Relaxed structures: CoNi2Al3

Films of CoNi2Al3 with (10-10) faces were cut to different thicknesses. Each has the bulk's composition, and bare surfaces. Indices refer to the conventional cell of the ordered crystal (P-3m1). On the cubic axes of the simpler crystal in which Co and Ni aren't told apart, (10-10) is of the type {211}. The in-plane lattice was held at the bulk's, and all atoms relaxed.

The (10-10) surface of CoNi2Al3 (P-3m1), 3.5 Å film, relaxed in PBEsol (GPAW):
6
Lattice="4.0398 0 0 0 4.9492 0 0 0 15.3275" pbc="T T F"
Al 0 0.788 6.482
Ni 0 3.338 6.695
Co 2.02 0 7.664
Al 2.02 2.475 7.664
Ni 0 1.611 8.633
Al 0 4.161 8.846

The (10-10) surface of CoNi2Al3 (P-3m1), 7.0 Å film, relaxed in PBEsol (GPAW):
12
Lattice="4.0398 0 0 0 4.9492 0 0 0 18.8188" pbc="T T F"
Al 0 0.859 6.541
Ni 0 3.404 6.722
Al 2.02 2.468 7.504
Co 2.02 4.937 7.634
Ni 0 1.697 8.86
Al 0 4.17 8.907
Al 2.02 0.779 9.912
Ni 2.02 3.252 9.958
Co 0 0.012 11.185
Al 0 2.481 11.315
Ni 2.02 1.545 12.097
Al 2.02 4.091 12.278

The (10-10) surface of CoNi2Al3 (P-3m1), 10.5 Å film, relaxed in PBEsol (GPAW):
18
Lattice="4.0398 0 0 0 4.9492 0 0 0 22.31" pbc="T T F"
Al 0 0.827 6.536
Ni 0 3.365 6.695
Al 2.02 2.459 7.52
Co 2.02 4.932 7.652
Ni 0 1.649 8.847
Al 0 4.145 8.868
Al 2.02 0.808 9.975
Ni 2.02 3.283 9.983
Co 0 0 11.155
Al 0 2.475 11.155
Ni 2.02 1.666 12.327
Al 2.02 4.141 12.335
Al 0 0.804 13.442
Ni 0 3.3 13.463
Co 2.02 0.017 14.658
Al 2.02 2.491 14.79
Ni 0 1.584 15.615
Al 0 4.122 15.774

The (10-10) surface of CoNi2Al3 (P-3m1), 14.0 Å film, relaxed in PBEsol (GPAW):
24
Lattice="4.0398 0 0 0 4.9492 0 0 0 25.8013" pbc="T T F"
Al 0 0.838 6.535
Ni 0 3.378 6.697
Al 2.02 2.465 7.513
Co 2.02 4.937 7.641
Ni 0 1.662 8.846
Al 0 4.156 8.873
Al 2.02 0.8 9.961
Ni 2.02 3.277 9.972
Co 0 0.003 11.166
Al 0 2.474 11.171
Ni 2.02 1.609 12.303
Al 2.02 4.114 12.304
Al 0 0.835 13.497
Ni 0 3.34 13.498
Al 2.02 2.476 14.63
Co 2.02 4.947 14.635
Ni 0 1.673 15.829
Al 0 4.15 15.84
Al 2.02 0.793 16.928
Ni 2.02 3.287 16.956
Co 0 0.012 18.16
Al 0 2.485 18.289
Ni 2.02 1.572 19.105
Al 2.02 4.111 19.267
